Relaxed structures: Pb4O2SBr2

Sheets with different numbers of (001) layers were taken from layered Pb4O2SBr2, stacked as in the bulk. Indices refer to the conventional cell of the ordered crystal (C2/m). Each sheet stands free in vacuum, and its atoms and in-plane lattice relaxed.

Pb4O2SBr2 (C2/m), relaxed in r2SCAN+rVV10:
{"group": "C2/m", "cell": {"a": 15.743, "b": 4.0, "c": 7.592, "beta": 108.31}, "sites": [["Br", "4i", 0.1339, 0, 0.5636], ["O", "4i", 0.177, 0.5, 0.9751], ["Pb", "4i", 0.0386, 0.5, 0.7693], ["Pb", "4i", 0.2102, 0, 0.1627], ["S", "2a", 0, 0, 0]]}

Pb4O2SBr2 (C2/m), relaxed in rVV10:
{"group": "C2/m", "cell": {"a": 15.996, "b": 4.065, "c": 7.637, "beta": 108.35}, "sites": [["Br", "4i", 0.1335, 0, 0.556], ["O", "4i", 0.1768, 0.5, 0.9769], ["Pb", "4i", 0.0384, 0.5, 0.7681], ["Pb", "4i", 0.2103, 0, 0.1654], ["S", "2a", 0, 0, 0]]}

A sheet of Pb4O2SBr2 (C2/m), 1 layer, relaxed in r2SCAN+rVV10:
9
Lattice="8.0187 -0.0437 0 -0.9964 3.9152 0 0 0 19.2421" pbc="T T F"
Br 4.067 3.119 6.6
Pb 6.392 1.627 7.949
Pb 2.803 0.713 8.436
O 4.797 1.221 9.458
S 0 0 9.621
O 2.226 2.651 9.784
Pb 4.219 3.158 10.806
Pb 0.63 2.245 11.293
Br 2.955 0.752 12.643

A sheet of Pb4O2SBr2 (C2/m), 1 layer, relaxed in rVV10:
9
Lattice="8.154 -0.0439 0 -1.0129 3.9803 0 0 0 19.2421" pbc="T T F"
Br 4.138 3.172 6.534
Pb 6.494 1.653 7.928
Pb 2.853 0.726 8.41
O 4.88 1.242 9.473
S 0 0 9.621
O 2.261 2.694 9.769
Pb 4.288 3.21 10.832
Pb 0.647 2.284 11.314
Br 3.003 0.764 12.708

A sheet of Pb4O2SBr2 (C2/m), 2 layers, relaxed in r2SCAN+rVV10:
18
Lattice="8.0667 -0.0202 0 -0.991 3.894 0 0 0 26.3914" pbc="T T F"
Br 4.121 3.122 6.549
Pb 6.417 1.633 7.904
Pb 2.822 0.718 8.42
O 4.832 1.23 9.411
S 7.061 3.87 9.613
O 2.244 2.644 9.755
Pb 4.273 3.16 10.775
Pb 0.6 2.226 11.246
Br 3.052 0.777 12.727
Br 6.336 3.685 13.664
Pb 0.721 2.257 15.145
Pb 5.115 1.302 15.616
O 7.144 1.818 16.636
S 2.327 0.592 16.778
O 4.556 3.232 16.981
Pb 6.566 3.744 17.971
Pb 2.971 2.829 18.488
Br 5.266 1.34 19.843

A sheet of Pb4O2SBr2 (C2/m), 2 layers, relaxed in rVV10:
18
Lattice="8.2103 -0.0177 0 -1.0072 3.958 0 0 0 26.3914" pbc="T T F"
Br 4.189 3.173 6.465
Pb 6.516 1.658 7.858
Pb 2.879 0.733 8.388
O 4.927 1.254 9.417
S 7.195 3.938 9.574
O 2.285 2.689 9.737
Pb 4.353 3.215 10.793
Pb 0.601 2.26 11.238
Br 3.107 0.791 12.782
Br 6.45 3.748 13.61
Pb 0.745 2.297 15.154
Pb 5.204 1.324 15.598
O 7.272 1.85 16.654
S 2.361 0.601 16.818
O 4.63 3.285 16.974
Pb 6.678 3.807 18.004
Pb 3.041 2.881 18.534
Br 5.367 1.366 19.926
